Relaxed structures: Ba2SrHf3O9

The amount of F in Ba2SrHf3O9 was varied, by putting it in place of one O atom (site 2 of 4) in cells of 30 and 15 atoms. In each cell the atoms and the lattice relaxed.

F substituting for O (site 2 of 4) in Ba2SrHf3O9 (Cmmm), 5.56% F, relaxed in r2SCAN (VASP):
{"group": "C2/m", "cell": {"a": 11.739, "b": 8.312, "c": 9.264, "beta": 108.44}, "sites": [["Ba", "4i", 0.085, 0, 0.3399], ["Ba", "4i", 0.0852, 0.5, 0.341], ["F", "2a", 0, 0, 0], ["Hf", "4g", 0, 0.2605, 0], ["Hf", "8j", 0.1676, 0.2497, 0.6703], ["O", "2b", 0, 0.5, 0], ["O", "4f", 0.25, 0.25, 0.5], ["O", "4h", 0, 0.2452, 0.5], ["O", "4i", 0.1627, 0.5, 0.6726], ["O", "4i", 0.1745, 0, 0.6761], ["O", "8j", 0.085, 0.2403, 0.8384], ["O", "8j", 0.1659, 0.2399, 0.1615], ["Sr", "4i", 0.2476, 0, 0.9991]]}

F substituting for O (site 2 of 4) in Ba2SrHf3O9 (Cmmm), 5.56% F, relaxed in PBEsol (VASP):
{"group": "C2/m", "cell": {"a": 11.694, "b": 8.278, "c": 9.229, "beta": 108.45}, "sites": [["Ba", "4i", 0.0852, 0, 0.3404], ["Ba", "4i", 0.0854, 0.5, 0.3417], ["F", "2a", 0, 0, 0], ["Hf", "4g", 0, 0.2599, 0], ["Hf", "8j", 0.1675, 0.2497, 0.6701], ["O", "2b", 0, 0.5, 0], ["O", "4f", 0.25, 0.25, 0.5], ["O", "4h", 0, 0.2428, 0.5], ["O", "4i", 0.1604, 0.5, 0.6705], ["O", "4i", 0.1767, 0, 0.6771], ["O", "8j", 0.0846, 0.2384, 0.8379], ["O", "8j", 0.1661, 0.2371, 0.1615], ["Sr", "4i", 0.2463, 0, 0.9984]]}

F substituting for O (site 2 of 4) in Ba2SrHf3O9 (Cmmm), 11.1% F, relaxed in r2SCAN (VASP):
{"group": "Cmmm", "cell": {"a": 5.899, "b": 17.566, "c": 4.166}, "sites": [["Ba", "4j", 0, 0.173, 0.5], ["F", "2d", 0, 0, 0.5], ["Hf", "2a", 0, 0, 0], ["Hf", "4i", 0, 0.3355, 0], ["O", "4e", 0.25, 0.25, 0], ["O", "4j", 0, 0.3372, 0.5], ["O", "8p", 0.2491, 0.4197, 0], ["Sr", "2c", 0, 0.5, 0.5]]}

F substituting for O (site 2 of 4) in Ba2SrHf3O9 (Cmmm), 11.1% F, relaxed in PBEsol (VASP):
{"group": "Cmmm", "cell": {"a": 5.878, "b": 17.505, "c": 4.148}, "sites": [["Ba", "4j", 0, 0.1737, 0.5], ["F", "2d", 0, 0, 0.5], ["Hf", "2a", 0, 0, 0], ["Hf", "4i", 0, 0.3354, 0], ["O", "4e", 0.25, 0.25, 0], ["O", "4j", 0, 0.3369, 0.5], ["O", "8p", 0.2493, 0.4196, 0], ["Sr", "2c", 0, 0.5, 0.5]]}
